Relaxed structures: In2Ga2SSe3

Biaxial strain was applied to In2Ga2SSe3 in the (0001) plane. Positive strain is tensile. The atoms and the rest of the lattice relaxed, so that the only stress is the imposed one.

In2Ga2SSe3 (P3m1), -1% biaxial strain in the (0001) plane, relaxed in PBE+D3(BJ) (GPAW):
{"group": "P3m1", "cell": {"a": 3.815, "c": 16.331}, "sites": [["Ga", "1c", "2/3", "1/3", 0.1793], ["Ga", "1c", "2/3", "1/3", 0.3298], ["In", "1b", "1/3", "2/3", 0.6632], ["In", "1b", "1/3", "2/3", 0.8328], ["S", "1b", "1/3", "2/3", 0.3907], ["Se", "1b", "1/3", "2/3", 0.108], ["Se", "1c", "2/3", "1/3", 0.5775], ["Se", "1c", "2/3", "1/3", 0.9188]]}

In2Ga2SSe3 (P3m1), -2% biaxial strain in the (0001) plane, relaxed in PBE+D3(BJ) (GPAW):
{"group": "P3m1", "cell": {"a": 3.777, "c": 16.424}, "sites": [["Ga", "1c", "2/3", "1/3", 0.1797], ["Ga", "1c", "2/3", "1/3", 0.3292], ["In", "1b", "1/3", "2/3", 0.6638], ["In", "1b", "1/3", "2/3", 0.8323], ["S", "1b", "1/3", "2/3", 0.391], ["Se", "1b", "1/3", "2/3", 0.1076], ["Se", "1c", "2/3", "1/3", 0.5773], ["Se", "1c", "2/3", "1/3", 0.9192]]}

In2Ga2SSe3 (P3m1), -3% biaxial strain in the (0001) plane, relaxed in PBE+D3(BJ) (GPAW):
{"group": "P3m1", "cell": {"a": 3.738, "c": 16.512}, "sites": [["Ga", "1c", "2/3", "1/3", 0.18], ["Ga", "1c", "2/3", "1/3", 0.3287], ["In", "1b", "1/3", "2/3", 0.6643], ["In", "1b", "1/3", "2/3", 0.8318], ["S", "1b", "1/3", "2/3", 0.3914], ["Se", "1b", "1/3", "2/3", 0.1072], ["Se", "1c", "2/3", "1/3", 0.577], ["Se", "1c", "2/3", "1/3", 0.9195]]}

In2Ga2SSe3 (P3m1), -3% biaxial strain in the (0001) plane, other dimensions held, relaxed in PBE+D3(BJ) (GPAW):
{"group": "P3m1", "cell": {"a": 3.738, "c": 16.23}, "sites": [["Ga", "1c", "2/3", "1/3", 0.1792], ["Ga", "1c", "2/3", "1/3", 0.3298], ["In", "1b", "1/3", "2/3", 0.6631], ["In", "1b", "1/3", "2/3", 0.8328], ["S", "1b", "1/3", "2/3", 0.3933], ["Se", "1b", "1/3", "2/3", 0.1055], ["Se", "1c", "2/3", "1/3", 0.5746], ["Se", "1c", "2/3", "1/3", 0.9217]]}
